Magnetic moments of ScVNbO6 (P-1)

The starting structure is that of SbTiNbO6 (P-1), with Ti replaced by V, and Sb replaced by Sc.

VASP relaxed the atoms and the lattice in PBE+U, with PBE PAW potentials (O, Sc_sv, V_pv, Nb_pv), a 520 eV cutoff, Gaussian smearing of 0.05 eV, U = 3.25 eV on V d and 5×4×3 k-points along the computed cell's own vectors. r2SCAN was run once at that geometry, with no U, from the same starting spins. The spins are collinear and spin–orbit coupling is left out, so no moment has an orbital part. An atom's moment is the part within a sphere round it, so the atoms' moments needn't add up to the cell's. In a test, such moments on V to Ni lay typically 0.2 to 0.4 μB from measured ordered moments. In a test, a search of spin orders like the one below ended with antiparallel spins for three in four known antiferromagnets, and with parallel ones for seven in eight ferromagnets.

Computing times, on virtual CPUs of a shared server
Method | k-points | Work | Runs | Total CPU time
PBE+U (VASP) | 5×4×3 | 1 cell of 18 atoms, relaxed | 3 | 75 min
r2SCAN (VASP) | 5×4×3 | 1 cell of 18 atoms, fixed geometry | 1 | 40 min
A total includes any relaxation, mostly from another method's geometry, and further runs for band edges, spin states, other properties or references, whose cells and meshes can differ.

The atoms moved far, or the cell changed much in shape, as it relaxed. So its bonds may not be those of the starting structure. The PBE+U formation energy is against the pure elements, each relaxed by the same method but with no U on V. It includes the fitted corrections of Wang et al. (2021) that the Materials Project uses: −0.687 eV for each O and −1.700 eV for each V. In a test on known compounds, such values lay typically 0.05 eV per atom from measured enthalpies, and over 0.18 in one case of ten. It doesn't show whether the crystal is stable against other compounds.

The crystal is triclinic (P-1). Its 18-atom cell in extended XYZ format, in Å:
18
Lattice="4.9916 0.2603 0.2423 0.232 5.3575 0.2235 -2.0952 -0.064 7.4085" pbc="T T T"
O 2.428 2.998 1.582
O 1.131 5.075 6.649
O 0.701 2.556 6.292
O 1.997 0.479 1.225
O 2.803 5.019 3.743
O 0.319 3.149 3.834
O 0.325 0.535 4.131
O 2.81 2.405 4.04
O 4.759 4.809 1.547
O 3.303 3.696 6.164
O -1.63 0.744 6.327
O -0.175 1.858 1.71
Sc -0.519 4.191 7.534
Sc 3.648 1.363 0.34
V 3.948 3.708 2.623
V -0.82 1.846 5.251
Nb 1.635 4.143 5.071
Nb 1.493 1.411 2.803

Spin moments in μB, in the same order of atoms:
PBE+U: 0.00 0.00 0.00 0.00 0.00 −0.01 0.00 −0.01 −0.07 −0.01 −0.07 −0.01 0.00 0.00 1.03 1.03 0.03 0.03
r2SCAN: 0.00 0.00 0.00 0.00 0.00 0.00 0.00 0.00 −0.08 −0.01 −0.08 −0.01 0.01 0.01 1.00 1.00 0.04 0.04

Property | Method and value
Net spin moment of the 18-atom cell | PBE+U gives 2.00 μB, r2SCAN gives 1.99 μB
Formation energy | PBE+U gives −3.094 eV/atom
Volume | PBE+U gives 11.13 Å³ per atom

In PBE+U the state given has parallel spins, and a gap at the computed k-points. Its spins started with sizes of 3 μB on V and 0.6 μB on Nb. The crystal was first relaxed from a start with parallel spins, and one other pattern of signs was then tried at that geometry. The first state is the one given. The other had antiparallel spins that cancel, and lay within 1 meV per atom of V of it, above or below. So small a difference leaves the true order open. The relaxation kept the symmetry of the atoms and their starting spins. Any distortions of under 0.02 Å were then averaged out.